Relaxed structures: Nb4AlC3

The amount of Mg in Nb4AlC3 was varied, by putting it in place of one Al atom in cells of 48 and 32 atoms. In each cell the atoms and the lattice relaxed.

Mg substituting for Al in Nb4AlC3 (P63/mmc), 16.7% Mg, relaxed in r2SCAN (VASP):
{"group": "P-62m", "cell": {"a": 5.443, "c": 24.399}, "sites": [["Al", "2c", "1/3", "2/3", 0], ["Al", "3g", 0, 0.3333, 0.5], ["C", "2e", 0, 0, 0.3591], ["C", "4h", "1/3", "2/3", 0.359], ["C", "6i", 0, 0.3337, 0.1433], ["C", "6i", 0, 0.6667, 0.2514], ["Mg", "1a", 0, 0, 0], ["Nb", "2e", 0, 0, 0.196], ["Nb", "4h", "1/3", "2/3", 0.1967], ["Nb", "6i", 0, 0.3331, 0.306], ["Nb", "6i", 0, 0.6625, 0.0953], ["Nb", "6i", 0, 0.6667, 0.4075]]}

Mg substituting for Al in Nb4AlC3 (P63/mmc), 16.7% Mg, relaxed in PBEsol (VASP):
{"group": "P-62m", "cell": {"a": 5.406, "c": 24.247}, "sites": [["Al", "2c", "1/3", "2/3", 0], ["Al", "3g", 0, 0.3333, 0.5], ["C", "2e", 0, 0, 0.359], ["C", "4h", "1/3", "2/3", 0.3589], ["C", "6i", 0, 0.3336, 0.1433], ["C", "6i", 0, 0.6668, 0.2513], ["Mg", "1a", 0, 0, 0], ["Nb", "2e", 0, 0, 0.1961], ["Nb", "4h", "1/3", "2/3", 0.1968], ["Nb", "6i", 0, 0.3332, 0.3059], ["Nb", "6i", 0, 0.6627, 0.0955], ["Nb", "6i", 0, 0.6667, 0.4073]]}

Mg substituting for Al in Nb4AlC3 (P63/mmc), 25% Mg, relaxed in r2SCAN (VASP):
{"group": "P-6m2", "cell": {"a": 3.145, "c": 48.953}, "sites": [["Al", "1b", 0, 0, 0.5], ["Al", "2h", "1/3", "2/3", 0.2524], ["C", "2g", 0, 0, 0.1823], ["C", "2g", 0, 0, 0.3225], ["C", "2h", "1/3", "2/3", 0.0745], ["C", "2h", "1/3", "2/3", 0.4299], ["C", "2i", "2/3", "1/3", 0.1289], ["C", "2i", "2/3", "1/3", 0.3762], ["Mg", "1a", 0, 0, 0], ["Nb", "2g", 0, 0, 0.1014], ["Nb", "2g", 0, 0, 0.4035], ["Nb", "2h", "1/3", "2/3", 0.1558], ["Nb", "2h", "1/3", "2/3", 0.3488], ["Nb", "2i", "2/3", "1/3", 0.0512], ["Nb", "2i", "2/3", "1/3", 0.2067], ["Nb", "2i", "2/3", "1/3", 0.2984], ["Nb", "2i", "2/3", "1/3", 0.454]]}

Mg substituting for Al in Nb4AlC3 (P63/mmc), 25% Mg, relaxed in PBEsol (VASP):
{"group": "P-6m2", "cell": {"a": 3.124, "c": 48.643}, "sites": [["Al", "1b", 0, 0, 0.5], ["Al", "2h", "1/3", "2/3", 0.2524], ["C", "2g", 0, 0, 0.1821], ["C", "2g", 0, 0, 0.3225], ["C", "2h", "1/3", "2/3", 0.0745], ["C", "2h", "1/3", "2/3", 0.4298], ["C", "2i", "2/3", "1/3", 0.1287], ["C", "2i", "2/3", "1/3", 0.3762], ["Mg", "1a", 0, 0, 0], ["Nb", "2g", 0, 0, 0.1014], ["Nb", "2g", 0, 0, 0.4034], ["Nb", "2h", "1/3", "2/3", 0.1556], ["Nb", "2h", "1/3", "2/3", 0.3489], ["Nb", "2i", "2/3", "1/3", 0.0512], ["Nb", "2i", "2/3", "1/3", 0.2065], ["Nb", "2i", "2/3", "1/3", 0.2985], ["Nb", "2i", "2/3", "1/3", 0.4538]]}
